Relaxed structures: HfZrV4

In HfZrV4, one Hf atom in 4 was replaced by Na, Ti or W. All runs used one cell of 24 atoms, in which the atoms and the lattice relaxed.

HfZrV4 (F-43m), relaxed in vdW-DF3-opt2 (Quantum ESPRESSO):
{"group": "F-43m", "cell": {"a": 7.261}, "sites": [["Hf", "4d", 0.25, 0.25, 0.75], ["V", "16e", 0.1249, 0.1249, 0.3751], ["Zr", "4a", 0, 0, 0]]}

HfZrV4 (F-43m), relaxed in HSE03 (our DFT code):
{"group": "F-43m", "cell": {"a": 7.281}, "sites": [["Hf", "4d", 0.25, 0.25, 0.75], ["V", "16e", 0.1252, 0.1252, 0.3748], ["Zr", "4a", 0, 0, 0]]}

HfZrV4 (F-43m), relaxed in rev-vdW-DF2 (CP2K):
{"group": "F-43m", "cell": {"a": 7.283}, "sites": [["Hf", "4d", 0.25, 0.25, 0.75], ["V", "16e", 0.1248, 0.1248, 0.3752], ["Zr", "4a", 0, 0, 0]]}

Na substituting for Hf in HfZrV4 (F-43m), 1 in 4, relaxed in r2SCAN (our DFT code):
{"group": "P-43m", "cell": {"a": 7.381}, "sites": [["Hf", "3c", 0, 0.5, 0.5], ["Na", "1a", 0, 0, 0], ["V", "4e", 0.3733, 0.3733, 0.6267], ["V", "12i", 0.1351, 0.1351, 0.6017], ["Zr", "4e", 0.2455, 0.2455, 0.2455]]}

Na substituting for Hf in HfZrV4 (F-43m), 1 in 4, relaxed in PBEsol (our DFT code):
{"group": "P-43m", "cell": {"a": 7.304}, "sites": [["Hf", "3c", 0, 0.5, 0.5], ["Na", "1a", 0, 0, 0], ["V", "4e", 0.3746, 0.3746, 0.6254], ["V", "12i", 0.1347, 0.1347, 0.6034], ["Zr", "4e", 0.246, 0.246, 0.246]]}

Na substituting for Hf in HfZrV4 (F-43m), 1 in 4, relaxed in vdW-DF3-opt2 (Quantum ESPRESSO):
{"group": "P-43m", "cell": {"a": 7.329}, "sites": [["Hf", "3c", 0, 0.5, 0.5], ["Na", "1a", 0, 0, 0], ["V", "4e", 0.3746, 0.3746, 0.6254], ["V", "12i", 0.1348, 0.1348, 0.6034], ["Zr", "4e", 0.2458, 0.2458, 0.2458]]}

Na substituting for Hf in HfZrV4 (F-43m), 1 in 4, relaxed in HSE06 (our DFT code):
{"group": "P-43m", "cell": {"a": 7.366}, "sites": [["Hf", "3c", 0, 0.5, 0.5], ["Na", "1a", 0, 0, 0], ["V", "4e", 0.3691, 0.3691, 0.6309], ["V", "12i", 0.1348, 0.1348, 0.5997], ["Zr", "4e", 0.2452, 0.2452, 0.2452]]}

Ti substituting for Hf in HfZrV4 (F-43m), 1 in 4, relaxed in vdW-DF3-opt2 (Quantum ESPRESSO):
{"group": "P-43m", "cell": {"a": 7.238}, "sites": [["Hf", "3c", 0, 0.5, 0.5], ["Ti", "1a", 0, 0, 0], ["V", "4e", 0.3745, 0.3745, 0.6255], ["V", "12i", 0.1227, 0.1227, 0.6294], ["Zr", "4e", 0.2487, 0.2487, 0.2487]]}

Ti substituting for Hf in HfZrV4 (F-43m), 1 in 4, relaxed in HSE06 (our DFT code):
{"group": "P-43m", "cell": {"a": 7.267}, "sites": [["Hf", "3c", 0, 0.5, 0.5], ["Ti", "1a", 0, 0, 0], ["V", "4e", 0.3716, 0.3716, 0.6284], ["V", "12i", 0.115, 0.115, 0.6356], ["Zr", "4e", 0.2517, 0.2517, 0.2517]]}

W substituting for Hf in HfZrV4 (F-43m), 1 in 4, relaxed in r2SCAN (our DFT code):
{"group": "P-43m", "cell": {"a": 7.269}, "sites": [["Hf", "3c", 0, 0.5, 0.5], ["V", "4e", 0.3738, 0.3738, 0.6262], ["V", "12i", 0.12, 0.12, 0.6331], ["W", "1a", 0, 0, 0], ["Zr", "4e", 0.2492, 0.2492, 0.2492]]}

W substituting for Hf in HfZrV4 (F-43m), 1 in 4, relaxed in PBEsol (our DFT code):
{"group": "P-43m", "cell": {"a": 7.198}, "sites": [["Hf", "3c", 0, 0.5, 0.5], ["V", "4e", 0.3742, 0.3742, 0.6258], ["V", "12i", 0.1212, 0.1212, 0.6318], ["W", "1a", 0, 0, 0], ["Zr", "4e", 0.2488, 0.2488, 0.2488]]}

W substituting for Hf in HfZrV4 (F-43m), 1 in 4, relaxed in vdW-DF3-opt2 (Quantum ESPRESSO):
{"group": "P-43m", "cell": {"a": 7.224}, "sites": [["Hf", "3c", 0, 0.5, 0.5], ["V", "4e", 0.3742, 0.3742, 0.6258], ["V", "12i", 0.1215, 0.1215, 0.6314], ["W", "1a", 0, 0, 0], ["Zr", "4e", 0.2488, 0.2488, 0.2488]]}

W substituting for Hf in HfZrV4 (F-43m), 1 in 4, relaxed in HSE06 (our DFT code):
{"group": "P-43m", "cell": {"a": 7.24}, "sites": [["Hf", "3c", 0, 0.5, 0.5], ["V", "4e", 0.3738, 0.3738, 0.6262], ["V", "12i", 0.1181, 0.1181, 0.6354], ["W", "1a", 0, 0, 0], ["Zr", "4e", 0.2501, 0.2501, 0.2501]]}

W substituting for Hf in HfZrV4 (F-43m), 1 in 4, relaxed in HSE03 (our DFT code):
{"group": "P-43m", "cell": {"a": 7.244}, "sites": [["Hf", "3c", 0, 0.5, 0.5], ["V", "4e", 0.374, 0.374, 0.626], ["V", "12i", 0.1191, 0.1191, 0.6342], ["W", "1a", 0, 0, 0], ["Zr", "4e", 0.2496, 0.2496, 0.2496]]}

W substituting for Hf in HfZrV4 (F-43m), 1 in 4, relaxed in rev-vdW-DF2 (CP2K):
{"group": "P-43m", "cell": {"a": 7.244}, "sites": [["Hf", "3c", 0, 0.5, 0.5], ["V", "4e", 0.374, 0.374, 0.626], ["V", "12i", 0.1215, 0.1215, 0.6314], ["W", "1a", 0, 0, 0], ["Zr", "4e", 0.2485, 0.2485, 0.2485]]}
